Hf2VSi2Ge (Cmmm)

This crystal was modelled from Ti2VSi2Ge (Amm2; itself made from TiSi by substitution) by replacing Ti by Hf.

PBEsol: plane-wave DFT (VASP), gave the structure
HSE06: hybrid DFT (our DFT code), relaxed for itself
PET-OMat-S: machine-learned potential, relaxed for itself
r2SCAN: meta-GGA DFT (GPAW), at the PBEsol geometry

Computing times, on virtual CPUs of a shared AMD EPYC server
Method | k-points | One run
PBEsol (VASP) | 12×12×3 | not given
r2SCAN (GPAW) | 12×12×3 | 2.1 min on 4 CPUs
OFR2 (VASP) | 12×12×3 | not given
HSE06 (our DFT code) | 10×10×3 | not given
PET-OMat-S | n/a | under 1 s on 1 CPU
PBEsol+DMFT (w2dynamics) | 12×12×4 | not given
One run is the wall time to compute the 6-atom cell from scratch, at fixed geometry with those k-points, plus any analysis of its bands, orbitals and charges, which differs between methods. DMFT's k-points and times are for primitive cells, which can have fewer atoms, and one run covers its bands and all the iterations of its loop.

HSE06 tends to make a metal's bands too wide and its moments too large, so a GGA is often nearer to measurement. The density of states is a broadened average over interpolated bands, and can be 20% or more from the value at the Fermi level itself. A review of the runs doubts the density of states from HSE06 (our DFT code), as a missing or small moment may come from starting with too little spin, or none.

data_Hf2VSi2Ge
_symmetry_space_group_name_H-M 'Cmmm'
_symmetry_Int_Tables_number 65
_cell_length_a 3.773
_cell_length_b 4.525
_cell_length_c 11.121
_cell_angle_alpha 90
_cell_angle_beta 90
_cell_angle_gamma 90
loop_
_atom_site_label
_atom_site_fract_x
_atom_site_fract_y
_atom_site_fract_z
Si1 0 0 0.1441
Hf1 0 0.5 0.317
V1 0 0.5 0
Ge1 0 0 0.5

At 0 K, PBEsol in our DFT code finds it unstable, with imaginary vibration at the zone centre (down to 53i cm⁻¹), though HSE06 finds no imaginary vibration at the zone centre.

Property | Method and value
Formation energy (eV/atom) | PBEsol gives −0.416, HSE06 gives −0.359, PET-OMat-S gives −0.341
Volume per atom (Å³) | PBEsol gives 15.82, HSE06 gives 16.30, PET-OMat-S gives 16.58
Bulk modulus (GPa) | HSE06 gives 135
Density of states at E_F (states/eV per atom) | PBEsol gives 0.73, HSE06 gives 0.42, r2SCAN gives 0.59
Shear modulus (GPa) | HSE06 gives 59
Debye temperature from elasticity (K) | HSE06 gives 335

It has no band gap in PBEsol, and the states at the Fermi level are mainly V d and Hf d. It has none in HSE06 either. Dynamical mean-field theory (PBEsol+DMFT in w2dynamics; U = 4.9 eV and J = 0.64 eV on V d) describes the paramagnet at 600 K. Such results depend on U and J. The paramagnet is a Fermi liquid. It has a mass enhancement of 1.3 and no large unscreened d moment.